Relaxed structures: SnPt3S8

Sheets with different numbers of (100) layers were taken from layered SnPt3S8, stacked as in the bulk. Indices refer to the conventional cell of the ordered crystal (P2/m). On the hexagonal axes of the simpler crystal in which Sn and Pt aren't told apart, (100) is of the type {0001}. Each sheet stands free in vacuum, and its atoms and in-plane lattice relaxed.

SnPt3S8 (P2/m), relaxed in rVV10 (our DFT code):
{"group": "P2/m", "cell": {"a": 5.289, "b": 3.655, "c": 12.631, "beta": 90.28}, "sites": [["Pt", "1a", 0, 0, 0], ["Pt", "2n", 0.0116, 0.5, 0.2465], ["S", "2m", 0.2376, 0, 0.6814], ["S", "2m", 0.2451, 0, 0.1632], ["S", "2n", 0.2313, 0.5, 0.9173], ["S", "2n", 0.2717, 0.5, 0.4061], ["Sn", "1c", 0, 0, 0.5]]}

SnPt3S8 (P2/m), relaxed in r2SCAN+D3(BJ) (our DFT code):
{"group": "P2/m", "cell": {"a": 5.42, "b": 3.576, "c": 12.342, "beta": 90.25}, "sites": [["Pt", "1a", 0, 0, 0], ["Pt", "2n", 0.0097, 0.5, 0.2469], ["S", "2m", 0.2306, 0, 0.6805], ["S", "2m", 0.2346, 0, 0.1639], ["S", "2n", 0.2232, 0.5, 0.9171], ["S", "2n", 0.2612, 0.5, 0.4069], ["Sn", "1c", 0, 0, 0.5]]}

A sheet of SnPt3S8 (P2/m), 1 layer, relaxed in HSE06+D3 (VASP):
12
Lattice="12.2331 0 0 0 3.5466 0 0 0 15.8744" pbc="T T F"
S 4.96 1.773 6.534
S 2.02 0 6.696
S 8.31 0 6.652
S 11.223 1.773 6.72
Pt 0 0 7.937
Sn 6.117 0 7.937
Pt 3.026 1.773 7.918
Pt 9.207 1.773 7.956
S 3.924 0 9.222
S 10.213 0 9.178
S 1.01 1.773 9.155
S 7.274 1.773 9.341

A sheet of SnPt3S8 (P2/m), 1 layer, relaxed in rVV10 (our DFT code):
12
Lattice="12.5198 0 0 0 3.6248 0 0 0 15.8744" pbc="T T F"
S 5.061 1.812 6.505
S 8.508 0 6.615
S 2.064 0 6.666
S 11.491 1.812 6.681
Pt 0 0 7.937
Sn 6.26 0 7.937
Pt 3.095 1.812 7.924
Pt 9.425 1.812 7.95
S 10.456 0 9.208
S 1.029 1.812 9.193
S 4.012 0 9.259
S 7.459 1.812 9.37

A sheet of SnPt3S8 (P2/m), 1 layer, relaxed in r2SCAN+D3(BJ) (our DFT code):
12
Lattice="12.2894 0 0 0 3.561 0 0 0 15.8744" pbc="T T F"
S 4.98 1.781 6.525
S 8.345 0 6.637
S 2.029 0 6.685
S 11.277 1.781 6.703
Pt 0 0 7.937
Sn 6.145 0 7.937
Pt 3.04 1.781 7.922
Pt 9.25 1.781 7.952
S 3.944 0 9.238
S 10.261 0 9.19
S 1.013 1.781 9.171
S 7.309 1.781 9.349

A sheet of SnPt3S8 (P2/m), 2 layers, relaxed in HSE06+D3 (VASP):
24
Lattice="12.2459 0 0 0 3.5509 0 0 0 21.1638" pbc="T T F"
S 4.963 1.775 6.369
S 2.016 0 6.548
S 8.33 0 6.513
S 11.24 1.775 6.592
Pt 0.005 0 7.805
Sn 6.121 0 7.769
Pt 3.031 1.775 7.761
Pt 9.222 1.775 7.822
S 10.228 0 9.038
S 1.023 1.775 9.009
S 3.933 0 9.05
S 7.269 1.775 9.177
S 5.002 1.775 11.987
S 2.043 0 12.126
S 8.338 0 12.114
S 11.248 1.775 12.155
Pt 3.049 1.775 13.342
Pt 0.02 0 13.359
Sn 6.151 0 13.395
Pt 9.24 1.775 13.403
S 10.255 0 14.616
S 1.031 1.775 14.572
S 3.941 0 14.651
S 7.309 1.775 14.795

A sheet of SnPt3S8 (P2/m), 2 layers, relaxed in rVV10 (our DFT code):
24
Lattice="12.5654 0 0 0 3.6384 0 0 0 21.1638" pbc="T T F"
S 5.078 1.819 6.442
S 2.062 0 6.629
S 8.567 0 6.6
S 11.546 1.819 6.685
Pt 0.013 0 7.934
Sn 6.284 0 7.865
Pt 3.114 1.819 7.874
Pt 9.473 1.819 7.946
S 4.04 0 9.184
S 10.508 0 9.197
S 1.058 1.819 9.166
S 7.466 1.819 9.314
S 5.125 1.819 11.849
S 2.083 0 11.966
S 8.551 0 11.98
S 11.534 1.819 11.997
Pt 0.013 0 13.23
Pt 3.118 1.819 13.218
Sn 6.307 0 13.299
Pt 9.478 1.819 13.29
S 10.53 0 14.535
S 1.046 1.819 14.479
S 4.024 0 14.564
S 7.513 1.819 14.722

A sheet of SnPt3S8 (P2/m), 2 layers, relaxed in r2SCAN+D3(BJ) (our DFT code):
24
Lattice="12.3104 0 0 0 3.5677 0 0 0 21.1638" pbc="T T F"
S 4.991 1.784 6.416
S 2.026 0 6.59
S 8.377 0 6.561
S 11.304 1.784 6.638
Sn 6.156 0 7.824
Pt 3.051 1.784 7.817
Pt 0.009 0 7.867
Pt 9.275 1.784 7.883
S 3.958 0 9.116
S 10.289 0 9.113
S 1.034 1.784 9.083
S 7.31 1.784 9.245
S 5.026 1.784 11.919
S 8.378 0 12.048
S 2.047 0 12.05
S 11.302 1.784 12.081
Pt 0.016 0 13.297
Sn 6.18 0 13.34
Pt 3.061 1.784 13.28
Pt 9.285 1.784 13.347
S 1.032 1.784 14.526
S 3.959 0 14.603
S 10.31 0 14.574
S 7.345 1.784 14.748

A sheet of SnPt3S8 (P2/m), 3 layers, relaxed in HSE06+D3 (VASP):
36
Lattice="12.2523 0 0 0 3.5524 0 0 0 26.4533" pbc="T T F"
S 4.958 1.776 6.222
S 2.009 0 6.4
S 8.328 0 6.368
S 11.238 1.776 6.446
Sn 6.117 0 7.621
Pt 3.025 1.776 7.612
Pt 12.25 0 7.658
Pt 9.22 1.776 7.676
S 3.927 0 8.901
S 10.227 0 8.892
S 1.017 1.776 8.86
S 7.266 1.776 9.03
S 5.003 1.776 11.822
S 2.037 0 11.975
S 8.354 0 11.973
S 11.259 1.776 12.025
Pt 0.025 0 13.227
Sn 6.152 0 13.227
Pt 3.053 1.776 13.184
Pt 9.25 1.776 13.269
S 1.044 1.776 14.428
S 3.949 0 14.48
S 10.266 0 14.478
S 7.3 1.776 14.631
S 5.037 1.776 17.424
S 2.076 0 17.561
S 8.376 0 17.553
S 11.286 1.776 17.593
Pt 0.053 0 18.795
Sn 6.186 0 18.832
Pt 3.083 1.776 18.777
Pt 9.278 1.776 18.841
S 1.065 1.776 20.008
S 3.975 0 20.085
S 10.294 0 20.053
S 7.345 1.776 20.231

A sheet of SnPt3S8 (P2/m), 3 layers, relaxed in rVV10 (our DFT code):
36
Lattice="12.5848 0 0 0 3.6436 0 0 0 26.4533" pbc="T T F"
S 5.088 1.822 6.434
S 2.065 0 6.611
S 8.579 0 6.592
S 11.561 1.822 6.668
Pt 0.013 0 7.913
Sn 6.294 0 7.856
Pt 3.117 1.822 7.856
Pt 9.489 1.822 7.934
S 1.057 1.822 9.143
S 4.04 0 9.166
S 10.529 0 9.179
S 7.482 1.822 9.304
S 5.133 1.822 11.786
S 2.078 0 11.927
S 8.591 0 11.96
S 11.564 1.822 11.997
Pt 0.026 0 13.227
Sn 6.318 0 13.227
Pt 3.131 1.822 13.168
Pt 9.506 1.822 13.285
S 4.046 0 14.493
S 10.559 0 14.526
S 1.073 1.822 14.456
S 7.504 1.822 14.668
S 5.155 1.822 17.149
S 2.108 0 17.274
S 8.597 0 17.287
S 11.58 1.822 17.31
Pt 0.04 0 18.54
Pt 3.148 1.822 18.519
Sn 6.343 0 18.597
Pt 9.52 1.822 18.597
S 10.572 0 19.842
S 1.076 1.822 19.785
S 4.058 0 19.861
S 7.549 1.822 20.02

A sheet of SnPt3S8 (P2/m), 3 layers, relaxed in r2SCAN+D3(BJ) (our DFT code):
36
Lattice="12.3207 0 0 0 3.5701 0 0 0 26.4533" pbc="T T F"
S 4.984 1.785 6.351
S 2.015 0 6.521
S 8.37 0 6.498
S 11.299 1.785 6.57
Pt 3.04 1.785 7.748
Sn 6.148 0 7.76
Pt 12.317 0 7.796
Pt 9.271 1.785 7.817
S 3.946 0 9.046
S 10.288 0 9.044
S 1.021 1.785 9.011
S 7.305 1.785 9.179
S 5.033 1.785 11.809
S 2.042 0 11.955
S 8.402 0 11.971
S 11.32 1.785 12.013
Pt 0.026 0 13.227
Sn 6.186 0 13.227
Pt 3.069 1.785 13.176
Pt 9.303 1.785 13.277
S 1.052 1.785 14.44
S 3.97 0 14.482
S 10.33 0 14.499
S 7.339 1.785 14.644
S 5.067 1.785 17.274
S 2.084 0 17.409
S 8.426 0 17.408
S 11.351 1.785 17.442
Pt 3.101 1.785 18.636
Pt 0.055 0 18.657
Sn 6.224 0 18.693
Pt 9.332 1.785 18.705
S 10.357 0 19.932
S 1.073 1.785 19.883
S 4.001 0 19.955
S 7.388 1.785 20.102
